Orthorhombic MgCdGe2O6 from first principles

MgCdGe2O6 was derived from MgCdSn2O6 (Pmn21; itself made from CdSnO3 by substitution) by replacing Sn by Ge.

Method
We optimised the atoms and lattice with plane-wave PBEsol in VASP, keeping the symmetry. For comparison we relaxed it with the machine-learned potential PET-OMAD-S.

Computing times, on virtual CPUs of a shared server
Method | k-points | One run
PBEsol (VASP) | 4×6×6 | 3.2 min on 6 CPUs
PET-OMAD-S | n/a | under 1 s on 1 CPU
One run is the wall time to compute the 20-atom cell from scratch, at fixed geometry with those k-points, plus any analysis of its bands, orbitals and charges, which differs between methods.

Properties
Property | PBEsol | PET-OMAD-S
Band gap (eV) | 1.93 | n/a
Formation energy (eV/atom) | −1.812 | n/a
Volume per atom (Å³) | 9.87 | 9.84
Bulk modulus (GPa) | n/a | 199
Harmonic-mean electron mass (m_e) | 0.266 | n/a
Harmonic-mean hole mass (m_e) | 1.74 | n/a

In PBEsol the gap is direct; the valence edge is mainly O p; the conduction edge is mainly Ge s and O s.

Stability
At 0 K, PET-OMAD-S finds no imaginary vibration in a supercell of 80 atoms.

Structure
The crystal is orthorhombic (Pmn21). Its primitive cell in extended XYZ format, in Å:
20
Lattice="7.3629 0 0 0 5.2414 0 0 0 5.1124" pbc="T T T"
O 3.681 1.144 0.63
O 1.405 4.952 0.959
O 5.957 4.952 0.959
O 1.428 2.443 1.478
O 5.935 2.443 1.478
O 3.681 3.671 2.085
O 0 4.097 3.186
O 5.087 0.289 3.515
O 2.276 0.289 3.515
O 5.11 2.798 4.034
O 2.253 2.798 4.034
O 0 1.57 4.641
Mg 0 3.615 0.112
Mg 3.681 1.627 2.668
Cd 0 1.098 2.514
Cd 3.681 4.143 5.07
Ge 5.517 1.293 0.005
Ge 1.846 1.293 0.005
Ge 5.528 3.948 2.562
Ge 1.835 3.948 2.562